Relaxed structures: WMoS2Te2

In WMoS2Te2, one Te atom in 8 (site 2 of 4) was replaced by P, As or Sb. All runs used one cell of 24 atoms, in which the atoms and the lattice relaxed.

WMoS2Te2 (Pm), relaxed in r2SCAN+rVV10:
{"group": "Pm", "cell": {"a": 5.768, "b": 3.348, "c": 13.697, "beta": 90.06}, "sites": [["Mo", "1b", 0.1649, 0.5, 0.2424], ["Mo", "1b", 0.834, 0.5, 0.7677], ["S", "1a", 0.3328, 0, 0.1365], ["S", "1a", 0.6674, 0, 0.8755], ["S", "1b", 0.1718, 0.5, 0.8757], ["S", "1b", 0.831, 0.5, 0.3482], ["Te", "1a", 0.3294, 0, 0.3825], ["Te", "1a", 0.6706, 0, 0.6287], ["Te", "1b", 0.1671, 0.5, 0.6299], ["Te", "1b", 0.8307, 0.5, 0.1022], ["W", "1a", 0.3372, 0, 0.7682], ["W", "1a", 0.6632, 0, 0.2426]]}

WMoS2Te2 (Pm), relaxed in rVV10:
{"group": "Pm", "cell": {"a": 5.852, "b": 3.4, "c": 13.709, "beta": 90.05}, "sites": [["Mo", "1b", 0.1657, 0.5, 0.242], ["Mo", "1b", 0.833, 0.5, 0.7685], ["S", "1a", 0.3338, 0, 0.1349], ["S", "1a", 0.6665, 0, 0.8773], ["S", "1b", 0.1711, 0.5, 0.8777], ["S", "1b", 0.832, 0.5, 0.3491], ["Te", "1a", 0.3298, 0, 0.3844], ["Te", "1a", 0.67, 0, 0.6269], ["Te", "1b", 0.1661, 0.5, 0.6284], ["Te", "1b", 0.8316, 0.5, 0.0994], ["W", "1a", 0.3364, 0, 0.7691], ["W", "1a", 0.6641, 0, 0.2423]]}

P substituting for Te (site 2 of 4) in WMoS2Te2 (Pm), 1 in 8, relaxed in r2SCAN+rVV10:
24
Lattice="-5.766 3.3324 0.0074 5.766 3.3324 -0.0074 0.0191 -3.3324 -13.4002" pbc="T T T"
S -0.975 -1.666 -11.812
S -3.837 -0.012 -11.811
S 1.929 0.012 -11.819
S -0.963 1.666 -11.825
W -1.929 0.004 -10.352
W 3.837 -0.004 -10.36
Mo 0.975 -1.666 -10.349
Mo 0.97 1.666 -10.34
Te 4.819 1.666 -8.462
Te 1.917 -0.002 -8.435
Te -0.948 1.666 -8.446
Te 1.917 3.334 -8.435
Te -1.892 0.002 -5.071
Te -1.892 3.33 -5.071
S -4.792 1.666 -4.68
S 0.969 1.666 -4.591
W -3.842 3.286 -3.152
W 1.924 3.378 -3.159
Mo -0.899 4.999 -3.152
Mo -0.95 1.666 -3.148
S -1.917 3.339 -1.719
S 3.849 3.326 -1.726
P 0.977 4.999 -1.628
Te 0.984 1.666 -1.261

P substituting for Te (site 2 of 4) in WMoS2Te2 (Pm), 1 in 8, relaxed in rVV10:
24
Lattice="-5.8493 3.3834 0.0121 5.8493 3.3834 -0.0121 0.0301 -3.3834 -13.4454" pbc="T T T"
S -0.986 -1.692 -11.866
S -3.89 -0.013 -11.861
S 1.959 0.013 -11.873
S -0.974 1.692 -11.881
Mo 0.995 -1.692 -10.384
W -1.953 0.005 -10.388
W 3.896 -0.005 -10.4
Mo 0.989 1.692 -10.376
Te 4.895 1.692 -8.469
Te 1.95 -0.002 -8.435
Te -0.955 1.692 -8.447
Te 1.95 3.385 -8.435
Te -1.915 0.001 -5.115
Te -1.915 3.382 -5.115
S -4.857 1.692 -4.716
S 0.988 1.692 -4.624
Mo -0.959 1.692 -3.16
W -3.893 3.332 -3.162
W 1.956 3.435 -3.174
Mo -0.901 5.075 -3.163
S -1.937 3.391 -1.712
S 3.912 3.376 -1.724
P 1.002 5.075 -1.618
Te 1.006 1.692 -1.245

As substituting for Te (site 2 of 4) in WMoS2Te2 (Pm), 1 in 8, relaxed in r2SCAN+rVV10:
24
Lattice="-5.7733 3.3311 0.013 5.7733 3.3311 -0.013 0.0377 -3.3311 -13.4388" pbc="T T T"
S -0.972 1.666 -11.852
S -0.98 -1.666 -11.842
S -3.847 -0.01 -11.834
S 1.926 0.01 -11.847
Mo 0.972 -1.666 -10.379
W -1.936 0.003 -10.38
W 3.837 -0.003 -10.393
Mo 0.967 1.666 -10.371
Te 1.918 -0.002 -8.465
Te -0.952 1.666 -8.475
Te 4.824 1.666 -8.495
Te 1.918 3.333 -8.465
Te -1.881 0.002 -5.106
Te -1.881 3.33 -5.106
S -4.773 1.666 -4.66
S 0.996 1.666 -4.617
Mo -0.929 1.666 -3.172
W -3.812 3.301 -3.175
W 1.961 3.361 -3.188
Mo -0.894 4.997 -3.175
S 3.885 3.327 -1.758
S -1.889 3.335 -1.745
As 0.99 4.997 -1.481
Te 1.004 1.666 -1.283

As substituting for Te (site 2 of 4) in WMoS2Te2 (Pm), 1 in 8, relaxed in rVV10:
24
Lattice="-5.8584 3.3829 0.0234 5.8584 3.3829 -0.0234 0.0623 -3.3829 -13.4921" pbc="T T T"
S -0.989 -1.691 -11.902
S -3.899 -0.012 -11.879
S 1.959 0.012 -11.903
S -0.981 1.691 -11.908
Mo 0.995 -1.691 -10.418
W -1.956 0.003 -10.416
W 3.902 -0.003 -10.439
Mo 0.989 1.691 -10.41
Te 1.957 -0.002 -8.47
Te -0.952 1.691 -8.478
Te 4.908 1.691 -8.509
Te 1.957 3.384 -8.47
Te -1.896 0.002 -5.157
Te -1.896 3.381 -5.157
S -4.832 1.691 -4.694
S 1.023 1.691 -4.66
Mo -0.926 1.691 -3.19
W -3.853 3.351 -3.191
W 2.005 3.415 -3.215
Mo -0.89 5.074 -3.192
S 3.96 3.379 -1.769
S -1.898 3.387 -1.746
As 1.023 5.074 -1.463
Te 1.037 1.691 -1.27

Sb substituting for Te (site 2 of 4) in WMoS2Te2 (Pm), 1 in 8, relaxed in r2SCAN+rVV10:
24
Lattice="-5.7811 3.3132 0.0067 5.7811 3.3132 -0.0067 0.0172 -3.3132 -13.7206" pbc="T T T"
S -0.979 -1.657 -12.023
S -3.846 -0.003 -12.016
S 1.935 0.003 -12.023
S -0.976 1.657 -12.024
W -1.941 0.001 -10.55
W 3.84 -0.001 -10.557
Mo 0.969 -1.657 -10.548
Mo 0.968 1.657 -10.545
Te 4.829 1.657 -8.657
Te 1.918 0 -8.634
Te -0.952 1.657 -8.648
Te 1.918 3.313 -8.634
Te -1.913 0.005 -5.269
Te -1.913 3.308 -5.269
S -4.786 1.657 -4.772
S 0.984 1.657 -4.763
Mo -0.95 1.657 -3.304
W -3.812 3.299 -3.329
W 1.969 3.327 -3.336
Mo -0.933 4.97 -3.32
S -1.905 3.315 -1.866
S 3.876 3.312 -1.872
Te 0.968 1.657 -1.374
Sb 0.939 4.97 -1.313

Sb substituting for Te (site 2 of 4) in WMoS2Te2 (Pm), 1 in 8, relaxed in rVV10:
24
Lattice="-5.8654 3.3656 0.0049 5.8654 3.3656 -0.0049 0.013 -3.3656 -13.7606" pbc="T T T"
S -0.99 -1.683 -12.08
S -3.898 -0.003 -12.07
S 1.968 0.003 -12.075
S -0.986 1.683 -12.085
Mo 0.988 -1.683 -10.584
W -1.966 0.002 -10.59
W 3.9 -0.002 -10.595
Mo 0.986 1.683 -10.582
Te -0.962 1.683 -8.653
Te 4.903 1.683 -8.661
Te 1.948 0 -8.634
Te 1.948 3.366 -8.634
Te -1.946 0.005 -5.311
Te -1.946 3.361 -5.311
S -4.865 1.683 -4.803
S 0.989 1.683 -4.789
Mo -0.973 1.683 -3.31
W -3.876 3.35 -3.34
W 1.989 3.382 -3.345
Mo -0.954 5.048 -3.327
S -1.943 3.367 -1.856
S 3.922 3.365 -1.861
Te 0.975 1.683 -1.348
Sb 0.944 5.048 -1.283
